Relaxed structures: MgV2Se4

In MgV2Se4, every Mg atom was replaced by Ca, Cu, Zn or Cd. Each began in the structure of MgV2Se4, and the atoms and the lattice relaxed within its symmetry.

MgV2Se4 (C2/m), relaxed in r2SCAN (VASP):
{"group": "C2/m", "cell": {"a": 13.897, "b": 3.469, "c": 6.096, "beta": 114.06}, "sites": [["Mg", "2a", 0, 0, 0], ["Se", "4i", 0.1167, 0, 0.4704], ["Se", "4i", 0.148, 0.5, 0.991], ["V", "4i", 0.2457, 0.5, 0.6826]]}

CaV2Se4 (C2/m), spin-polarized, relaxed in PBEsol (GPAW):
{"group": "C2/m", "cell": {"a": 14.317, "b": 3.737, "c": 6.098, "beta": 110.48}, "sites": [["Ca", "2a", 0, 0, 0], ["Se", "4i", 0.1318, 0, 0.4941], ["Se", "4i", 0.156, 0.5, 0.0106], ["V", "4i", 0.2461, 0.5, 0.7058]]}

CuV2Se4 (C2/m), relaxed in PBEsol (GPAW):
{"group": "C2/m", "cell": {"a": 13.241, "b": 3.336, "c": 6.047, "beta": 116.16}, "sites": [["Cu", "2a", 0, 0, 0], ["Se", "4i", 0.1069, 0, 0.4509], ["Se", "4i", 0.1434, 0.5, 0.9734], ["V", "4i", 0.2452, 0.5, 0.687]]}

ZnV2Se4 (C2/m), relaxed in PBEsol (GPAW):
{"group": "C2/m", "cell": {"a": 13.495, "b": 3.384, "c": 6.028, "beta": 115.23}, "sites": [["Se", "4i", 0.1091, 0, 0.4593], ["Se", "4i", 0.1466, 0.5, 0.981], ["V", "4i", 0.2451, 0.5, 0.6814], ["Zn", "2a", 0, 0, 0]]}

CdV2Se4 (C2/m), relaxed in PBEsol (GPAW):
{"group": "C2/m", "cell": {"a": 14.343, "b": 3.363, "c": 5.992, "beta": 111.33}, "sites": [["Cd", "2a", 0, 0, 0], ["Se", "4i", 0.1189, 0, 0.4762], ["Se", "4i", 0.1569, 0.5, 0.9944], ["V", "4i", 0.2444, 0.5, 0.6795]]}

CdV2Se4 (C2/m), held on the lattice of MgV2Se4, relaxed in r2SCAN (VASP):
{"group": "C2/m", "cell": {"a": 13.897, "b": 3.469, "c": 6.097, "beta": 114.06}, "sites": [["Cd", "2a", 0, 0, 0], ["Se", "4i", 0.1173, 0, 0.4806], ["Se", "4i", 0.1534, 0.5, 0.9918], ["V", "4i", 0.2463, 0.5, 0.6805]]}

CdV2Se4 (C2/m), held on the lattice of MgV2Se4, relaxed in PBEsol (GPAW):
{"group": "C2/m", "cell": {"a": 13.828, "b": 3.383, "c": 6.006, "beta": 112.65}, "sites": [["Cd", "2a", 0, 0, 0], ["Se", "4i", 0.115, 0, 0.4787], ["Se", "4i", 0.1551, 0.5, 0.9907], ["V", "4i", 0.2452, 0.5, 0.6798]]}
